Relaxed structures: Pb2AsI

Hydrostatic pressure was applied to Pb2AsI. The atoms and the lattice relaxed at each pressure.

Pb2AsI (Amm2), at 1 GPa, relaxed in rev-vdW-DF2 (VASP):
{"group": "Amm2", "cell": {"a": 4.545, "b": 4.458, "c": 12.557}, "sites": [["As", "2b", 0.5, 0, 0.6359], ["I", "2a", 0, 0, 0.3886], ["Pb", "2a", 0, 0, 0.1254], ["Pb", "2b", 0.5, 0, 0.8501]]}

Pb2AsI (Amm2), at 2 GPa, relaxed in rev-vdW-DF2 (VASP):
{"group": "Amm2", "cell": {"a": 4.515, "b": 4.436, "c": 12.336}, "sites": [["As", "2b", 0.5, 0, 0.6351], ["I", "2a", 0, 0, 0.3882], ["Pb", "2a", 0, 0, 0.1237], ["Pb", "2b", 0.5, 0, 0.8529]]}

Pb2AsI (Amm2), at 3 GPa, relaxed in rev-vdW-DF2 (VASP):
{"group": "Amm2", "cell": {"a": 4.485, "b": 4.417, "c": 12.159}, "sites": [["As", "2b", 0.5, 0, 0.6346], ["I", "2a", 0, 0, 0.3877], ["Pb", "2a", 0, 0, 0.1223], ["Pb", "2b", 0.5, 0, 0.8554]]}
